Relaxed structures: TaNb3W3Mo

In TaNb3W3Mo, one Ta atom in 4 was replaced by V or Hf. All runs used one cell of 32 atoms, in which the atoms and the lattice relaxed.

TaNb3W3Mo (R3m), relaxed in r2SCAN:
{"group": "R3m", "cell": {"a": 4.556, "c": 22.39}, "sites": [["Mo", "3a", 0, 0, 0.9972], ["Nb", "3a", 0, 0, 0.1248], ["Nb", "3a", 0, 0, 0.372], ["Nb", "3a", 0, 0, 0.7506], ["Ta", "3a", 0, 0, 0.5026], ["W", "3a", 0, 0, 0.2495], ["W", "3a", 0, 0, 0.625], ["W", "3a", 0, 0, 0.8783]]}

TaNb3W3Mo (R3m), relaxed in PBEsol:
{"group": "R3m", "cell": {"a": 4.525, "c": 22.255}, "sites": [["Mo", "3a", 0, 0, 0.9975], ["Nb", "3a", 0, 0, 0.1248], ["Nb", "3a", 0, 0, 0.3722], ["Nb", "3a", 0, 0, 0.7503], ["Ta", "3a", 0, 0, 0.5023], ["W", "3a", 0, 0, 0.2497], ["W", "3a", 0, 0, 0.625], ["W", "3a", 0, 0, 0.878]]}

TaNb3W3Mo (R3m), relaxed in r2SCAN+SOC:
{"group": "R3m", "cell": {"a": 4.555, "c": 22.402}, "sites": [["Mo", "3a", 0, 0, 0.0028], ["Nb", "3a", 0, 0, 0.2494], ["Nb", "3a", 0, 0, 0.6281], ["Nb", "3a", 0, 0, 0.8752], ["Ta", "3a", 0, 0, 0.4974], ["W", "3a", 0, 0, 0.1216], ["W", "3a", 0, 0, 0.375], ["W", "3a", 0, 0, 0.7506]]}

TaNb3W3Mo (R3m), relaxed in HSE06:
{"group": "R3m", "cell": {"a": 4.55, "c": 22.257}, "sites": [["Mo", "3a", 0, 0, 0.9972], ["Nb", "3a", 0, 0, 0.1243], ["Nb", "3a", 0, 0, 0.3717], ["Nb", "3a", 0, 0, 0.7509], ["Ta", "3a", 0, 0, 0.5025], ["W", "3a", 0, 0, 0.2493], ["W", "3a", 0, 0, 0.6255], ["W", "3a", 0, 0, 0.8785]]}

V substituting for Ta in TaNb3W3Mo (R3m), 1 in 4, relaxed in r2SCAN:
{"group": "R3m", "cell": {"a": 9.085, "c": 22.345}, "sites": [["Mo", "3a", 0, 0, 0.4971], ["Mo", "9b", 0.1667, 0.3334, 0.8305], ["Nb", "3a", 0, 0, 0.2507], ["Nb", "3a", 0, 0, 0.625], ["Nb", "3a", 0, 0, 0.8731], ["Nb", "9b", 0.0007, 0.5004, 0.8721], ["Nb", "9b", 0.0049, 0.5024, 0.6254], ["Nb", "9b", 0.167, 0.334, 0.5841], ["Ta", "9b", 0.0004, 0.5002, 0.0025], ["V", "3a", 0, 0, 0.0041], ["W", "3a", 0, 0, 0.1233], ["W", "3a", 0, 0, 0.378], ["W", "3a", 0, 0, 0.7494], ["W", "9b", 0.0011, 0.5005, 0.7493], ["W", "9b", 0.1671, 0.3343, 0.4582], ["W", "9b", 0.1684, 0.3368, 0.7112]]}

V substituting for Ta in TaNb3W3Mo (R3m), 1 in 4, relaxed in PBEsol:
{"group": "R3m", "cell": {"a": 9.023, "c": 22.205}, "sites": [["Mo", "3a", 0, 0, 0.5025], ["Mo", "9b", 0.0001, 0.5, 0.5026], ["Nb", "3a", 0, 0, 0.1267], ["Nb", "3a", 0, 0, 0.375], ["Nb", "3a", 0, 0, 0.7496], ["Nb", "9b", 0.001, 0.5005, 0.7495], ["Nb", "9b", 0.167, 0.334, 0.461], ["Nb", "9b", 0.169, 0.338, 0.708], ["Ta", "9b", 0.1668, 0.3337, 0.3311], ["V", "3a", 0, 0, 0.9963], ["W", "3a", 0, 0, 0.2504], ["W", "3a", 0, 0, 0.6223], ["W", "3a", 0, 0, 0.8766], ["W", "9b", 0.0009, 0.5004, 0.8751], ["W", "9b", 0.0035, 0.5017, 0.6224], ["W", "9b", 0.1672, 0.3345, 0.5839]]}

V substituting for Ta in TaNb3W3Mo (R3m), 1 in 4, relaxed in r2SCAN+SOC:
{"group": "R3m", "cell": {"a": 9.082, "c": 22.358}, "sites": [["Mo", "3a", 0, 0, 0.4972], ["Mo", "9b", 0.1667, 0.3334, 0.8305], ["Nb", "3a", 0, 0, 0.2507], ["Nb", "3a", 0, 0, 0.6251], ["Nb", "3a", 0, 0, 0.8731], ["Nb", "9b", 0.0007, 0.5004, 0.872], ["Nb", "9b", 0.005, 0.5025, 0.6254], ["Nb", "9b", 0.167, 0.334, 0.5841], ["Ta", "9b", 0.0004, 0.5002, 0.0025], ["V", "3a", 0, 0, 0.0041], ["W", "3a", 0, 0, 0.1232], ["W", "3a", 0, 0, 0.3781], ["W", "3a", 0, 0, 0.7493], ["W", "9b", 0.0009, 0.5004, 0.7492], ["W", "9b", 0.1672, 0.3343, 0.4581], ["W", "9b", 0.1684, 0.3369, 0.7112]]}

V substituting for Ta in TaNb3W3Mo (R3m), 1 in 4, relaxed in HSE06:
{"group": "R3m", "cell": {"a": 9.071, "c": 22.217}, "sites": [["Mo", "3a", 0, 0, 0.5028], ["Mo", "9b", 0.0002, 0.5001, 0.5028], ["Nb", "3a", 0, 0, 0.1268], ["Nb", "3a", 0, 0, 0.3752], ["Nb", "3a", 0, 0, 0.7489], ["Nb", "9b", 0.0002, 0.5001, 0.7491], ["Nb", "9b", 0.1671, 0.3342, 0.4615], ["Nb", "9b", 0.1695, 0.3391, 0.7084], ["Ta", "9b", 0.1669, 0.3338, 0.331], ["V", "3a", 0, 0, 0.9958], ["W", "3a", 0, 0, 0.2508], ["W", "3a", 0, 0, 0.6218], ["W", "3a", 0, 0, 0.8766], ["W", "9b", 0.0013, 0.5007, 0.8747], ["W", "9b", 0.0044, 0.5022, 0.622], ["W", "9b", 0.167, 0.334, 0.5842]]}

Hf substituting for Ta in TaNb3W3Mo (R3m), 1 in 4, relaxed in r2SCAN:
{"group": "R3m", "cell": {"a": 9.124, "c": 22.444}, "sites": [["Hf", "3a", 0, 0, 0.4982], ["Mo", "3a", 0, 0, 0.003], ["Mo", "9b", 0.167, 0.334, 0.3362], ["Nb", "3a", 0, 0, 0.2499], ["Nb", "3a", 0, 0, 0.6297], ["Nb", "3a", 0, 0, 0.8756], ["Nb", "9b", 0.0001, 0.5, 0.2493], ["Nb", "9b", 0.0002, 0.5001, 0.628], ["Nb", "9b", 0.0038, 0.5019, 0.8757], ["Ta", "9b", 0.1667, 0.3334, 0.8305], ["W", "3a", 0, 0, 0.1215], ["W", "3a", 0, 0, 0.3739], ["W", "3a", 0, 0, 0.7505], ["W", "9b", 0.1669, 0.3338, 0.0838], ["W", "9b", 0.1674, 0.3348, 0.7081], ["W", "9b", 0.1686, 0.3371, 0.4544]]}

Hf substituting for Ta in TaNb3W3Mo (R3m), 1 in 4, relaxed in PBEsol:
{"group": "R3m", "cell": {"a": 9.064, "c": 22.287}, "sites": [["Hf", "3a", 0, 0, 0.0017], ["Mo", "3a", 0, 0, 0.4974], ["Mo", "9b", 0.0005, 0.5003, 0.4975], ["Nb", "3a", 0, 0, 0.25], ["Nb", "3a", 0, 0, 0.6244], ["Nb", "3a", 0, 0, 0.8707], ["Nb", "9b", 0.0001, 0.5, 0.2505], ["Nb", "9b", 0.1668, 0.3336, 0.2056], ["Nb", "9b", 0.1684, 0.3368, 0.9577], ["Ta", "9b", 0, 0.5, 0.0025], ["W", "3a", 0, 0, 0.126], ["W", "3a", 0, 0, 0.3782], ["W", "3a", 0, 0, 0.7496], ["W", "9b", 0.0004, 0.5002, 0.7497], ["W", "9b", 0.0013, 0.5006, 0.1253], ["W", "9b", 0.0034, 0.5017, 0.3786]]}

Hf substituting for Ta in TaNb3W3Mo (R3m), 1 in 4, relaxed in r2SCAN+SOC:
{"group": "R3m", "cell": {"a": 9.122, "c": 22.458}, "sites": [["Hf", "3a", 0, 0, 0.0017], ["Mo", "3a", 0, 0, 0.497], ["Mo", "9b", 0.0007, 0.5003, 0.4972], ["Nb", "3a", 0, 0, 0.2502], ["Nb", "3a", 0, 0, 0.6244], ["Nb", "3a", 0, 0, 0.8703], ["Nb", "9b", 0.1667, 0.3334, 0.5841], ["Nb", "9b", 0.1667, 0.3335, 0.2053], ["Nb", "9b", 0.1686, 0.3372, 0.9577], ["Ta", "9b", 0, 0.5, 0.0028], ["W", "3a", 0, 0, 0.1259], ["W", "3a", 0, 0, 0.3786], ["W", "3a", 0, 0, 0.7494], ["W", "9b", 0.0005, 0.5002, 0.7495], ["W", "9b", 0.0014, 0.5007, 0.1252], ["W", "9b", 0.0039, 0.5019, 0.379]]}

Hf substituting for Ta in TaNb3W3Mo (R3m), 1 in 4, relaxed in HSE06:
{"group": "R3m", "cell": {"a": 9.11, "c": 22.337}, "sites": [["Hf", "3a", 0, 0, 0.5016], ["Mo", "3a", 0, 0, 0.997], ["Mo", "9b", 0.0008, 0.5004, 0.9972], ["Nb", "3a", 0, 0, 0.1241], ["Nb", "3a", 0, 0, 0.3699], ["Nb", "3a", 0, 0, 0.7502], ["Nb", "9b", 0.1667, 0.3334, 0.7052], ["Nb", "9b", 0.1668, 0.3336, 0.0844], ["Nb", "9b", 0.1687, 0.3375, 0.4571], ["Ta", "9b", 0.0001, 0.5, 0.5027], ["W", "3a", 0, 0, 0.2493], ["W", "3a", 0, 0, 0.6266], ["W", "3a", 0, 0, 0.8787], ["W", "9b", 0.0006, 0.5003, 0.2494], ["W", "9b", 0.0016, 0.5008, 0.6257], ["W", "9b", 0.004, 0.502, 0.8792]]}
